Relaxed structures: Ba3SrRu2O9

In Ba3SrRu2O9, one Ru atom in 6 was replaced by Mn, Co or Ir. All runs used one cell of 45 atoms, in which the atoms and the lattice relaxed.

Ba3SrRu2O9 (P-3m1), spin-polarized, relaxed in PBEsol:
{"group": "P-3m1", "cell": {"a": 5.801, "c": 7.264}, "sites": [["Ba", "1a", 0, 0, 0], ["Ba", "2d", "1/3", "2/3", 0.3268], ["O", "3e", 0, 0.5, 0], ["O", "6i", 0.1818, 0.3636, 0.6978], ["Ru", "2d", "1/3", "2/3", 0.8527], ["Sr", "1b", 0, 0, 0.5]]}

Mn substituting for Ru in Ba3SrRu2O9 (P-3m1), 1 in 6, spin-polarized, relaxed in PBEsol (doubtful):
{"group": "R3", "cell": {"a": 10.023, "c": 22.077}, "sites": [["Ba", "3a", 0, 0, 0.2369], ["Ba", "3a", 0, 0, 0.5586], ["Ba", "3a", 0, 0, 0.8932], ["Ba", "9b", 0.0004, 0.6733, 0.3338], ["Ba", "9b", 0.0008, 0.3287, 0.4368], ["Mn", "3a", 0, 0, 0.3911], ["O", "9b", 0, 0.1688, 0.3347], ["O", "9b", 0.0001, 0.4868, 0.2316], ["O", "9b", 0.0021, 0.848, 0.098], ["O", "9b", 0.0025, 0.1677, 0.6663], ["O", "9b", 0.1499, 0.1496, 0.4346], ["O", "9b", 0.1527, 0.3335, 0.9007], ["O", "9b", 0.1529, 0.3335, 0.2342], ["O", "9b", 0.1532, 0.1519, 0.7667], ["O", "9b", 0.1677, 0.0027, 0.9987], ["Ru", "3a", 0, 0, 0.0494], ["Ru", "3a", 0, 0, 0.7171], ["Ru", "9b", 0.0025, 0.3334, 0.6158], ["Sr", "9b", 0.0031, 0.6668, 0.8327]]}

Co substituting for Ru in Ba3SrRu2O9 (P-3m1), 1 in 6, spin-polarized, relaxed in PBEsol (doubtful):
{"group": "R3", "cell": {"a": 10.012, "c": 22.001}, "sites": [["Ba", "3a", 0, 0, 0.2368], ["Ba", "3a", 0, 0, 0.5563], ["Ba", "3a", 0, 0, 0.8931], ["Ba", "9b", 0.0006, 0.6741, 0.3339], ["Ba", "9b", 0.0007, 0.3262, 0.4375], ["Co", "3a", 0, 0, 0.389], ["O", "9b", 0, 0.1677, 0.3355], ["O", "9b", 0.0012, 0.4868, 0.9006], ["O", "9b", 0.002, 0.1672, 0.6661], ["O", "9b", 0.0023, 0.8482, 0.0982], ["O", "9b", 0.1478, 0.1475, 0.4352], ["O", "9b", 0.1527, 0.3338, 0.5648], ["O", "9b", 0.1532, 0.1517, 0.7664], ["O", "9b", 0.1539, 0.3339, 0.9008], ["O", "9b", 0.1674, 0.0026, 0.9989], ["Ru", "3a", 0, 0, 0.0496], ["Ru", "3a", 0, 0, 0.7166], ["Ru", "9b", 0.0016, 0.3336, 0.6159], ["Sr", "9b", 0.0007, 0.669, 0.1658]]}
